Relaxed structures: Li2MgZrSeS3

In Li2MgZrSeS3, every Li atom was replaced by Na or Ag. Each began in the structure of Li2MgZrSeS3, and the atoms and the lattice relaxed within its symmetry.

Li2MgZrSeS3 (Pm), relaxed in r2SCAN (GPAW):
{"group": "Pm", "cell": {"a": 6.451, "b": 3.753, "c": 6.519, "beta": 108.98}, "sites": [["Li", "1a", 0.0137, 0, 0.0066], ["Li", "1b", 0.4916, 0.5, 0.0006], ["Mg", "1b", 0.9997, 0.5, 0.4948], ["S", "1a", 0.2462, 0, 0.7275], ["S", "1a", 0.748, 0, 0.2653], ["S", "1b", 0.2584, 0.5, 0.2573], ["Se", "1b", 0.7474, 0.5, 0.7545], ["Zr", "1a", 0.4952, 0, 0.4935]]}

Li2MgZrSeS3 (Pm), relaxed in vdW-DF-cx (SIESTA):
{"group": "Pm", "cell": {"a": 6.447, "b": 3.75, "c": 6.494, "beta": 109.04}, "sites": [["Li", "1a", 0.0131, 0, 0.0086], ["Li", "1b", 0.4906, 0.5, 0.9995], ["Mg", "1b", 0.9994, 0.5, 0.4944], ["S", "1a", 0.2489, 0, 0.7311], ["S", "1a", 0.7455, 0, 0.2608], ["S", "1b", 0.2592, 0.5, 0.2553], ["Se", "1b", 0.7484, 0.5, 0.7572], ["Zr", "1a", 0.4949, 0, 0.4931]]}

Ag2MgZrSeS3 (Pm), relaxed in r2SCAN (GPAW):
{"group": "Pm", "cell": {"a": 6.645, "b": 3.78, "c": 6.99, "beta": 90.95}, "sites": [["Ag", "1a", 0.991, 0, 0.0064], ["Ag", "1b", 0.6478, 0.5, 0.9325], ["Mg", "1b", 0.9849, 0.5, 0.5015], ["S", "1a", 0.1491, 0, 0.3147], ["S", "1a", 0.8148, 0, 0.7028], ["S", "1b", 0.3174, 0.5, 0.725], ["Se", "1b", 0.636, 0.5, 0.299], ["Zr", "1a", 0.459, 0, 0.5181]]}

Ag2MgZrSeS3 (Pm), relaxed in vdW-DF-cx (SIESTA):
{"group": "Pm", "cell": {"a": 6.607, "b": 3.758, "c": 6.856, "beta": 92.33}, "sites": [["Ag", "1a", 0.998, 0, 0.9986], ["Ag", "1b", 0.6327, 0.5, 0.0744], ["Mg", "1b", 0.9902, 0.5, 0.5079], ["S", "1a", 0.1728, 0, 0.696], ["S", "1a", 0.8073, 0, 0.2972], ["S", "1b", 0.2969, 0.5, 0.2571], ["Se", "1b", 0.6461, 0.5, 0.6987], ["Zr", "1a", 0.4561, 0, 0.4701]]}
